Crystal record: TiGaF6 (R-3)

The starting structure is a calculated one, made by putting other elements into a structure from the Materials Project or the Crystallography Open Database and relaxing it with the learned potential PET-OMat. Relaxed with PBEsol (GPAW) in place of PBEsol (our DFT code), this cell has proportions that differ by 2%, so its geometry is uncertain.

How was it computed?
Structure relaxed by r2SCAN in our DFT code. Relaxed separately: PBEsol (our DFT code) and the machine-learned potential PET-OMat-S.

Computing times, on virtual CPUs of a shared AMD EPYC server
Method | k-points | One run
r2SCAN (our DFT code) | 8×8×8 | 68 s on 1 CPU
PBEsol (our DFT code) | 8×8×8 | 47 s on 1 CPU
MVS (VASP) | 8×8×8 | not given
r2SCAN+rVV10 (our DFT code) | 8×8×8 | 57 s on 1 CPU
HSE06 (VASP) | 5×5×5 | not given
PET-OMat-S | n/a | under 1 s on 1 CPU
PBEsol+DMFT (w2dynamics) | 8×8×8 | not given
One run is the wall time to compute the 8-atom cell from scratch, at fixed geometry with those k-points, plus any analysis of its bands, orbitals and charges, which differs between methods. DMFT's k-points and times are for primitive cells, which can have fewer atoms, and one run covers its bands and all the iterations of its loop.

r2SCAN often misses the gap of magnetic compounds like this one. Bulk TiGaF6 was computed with parallel spins. At its relaxed geometry under PBEsol, the lower of two antiparallel starts ends within 15 meV per magnetic atom, so the true order is left open. A review of the runs doubts the band gap from r2SCAN (our DFT code) and r2SCAN+rVV10 (our DFT code), as the run may have ended in a false, metastable or unconverged electronic or spin state.

What does the calculation predict?
Property | Method and value
Formation energy (eV/atom) | r2SCAN gives −3.246, PBEsol gives −2.952
Spin moment per atom (μB) | r2SCAN gives 0.12, PBEsol gives 0.12
Volume per atom (Å³) | r2SCAN gives 12.43, PBEsol gives 12.69, PET-OMat-S gives 13.52
Bulk modulus (GPa) | PBEsol gives 28, PET-OMat-S gives 35

It has no band gap in r2SCAN, and the states at the Fermi level are mainly Ti d. The hybrid HSE06 in our DFT code has no result, as its electronic state failed the program's own checks. Dynamical mean-field theory (PBEsol+DMFT in w2dynamics; U = 4.6 eV and J = 0.57 eV on Ti d; a static U of 12 eV on F p) describes the paramagnet at 600 K. Such results depend on U and J, and a gap is typically 0.6 eV off. The paramagnet is an insulator, whose states are 95% Ti d just below the gap and 95% just above. It has a gap of about 0.6 eV and unscreened d moments of up to 1.0 μB.

What is known of its stability?
At 0 K, r2SCAN finds it unstable, with imaginary vibration at the zone centre (down to 725i cm⁻¹), though PBEsol finds no imaginary vibration at the zone centre.

Where are the atoms?
data_TiGaF6
_symmetry_space_group_name_H-M 'R-3'
_symmetry_Int_Tables_number 148
_cell_length_a 5.058
_cell_length_b 5.058
_cell_length_c 13.466
_cell_angle_alpha 90
_cell_angle_beta 90
_cell_angle_gamma 120
loop_
_atom_site_label
_atom_site_fract_x
_atom_site_fract_y
_atom_site_fract_z
F1 0.0485 0.3262 0.0812
Ti1 0 0 0.5
Ga1 0 0 0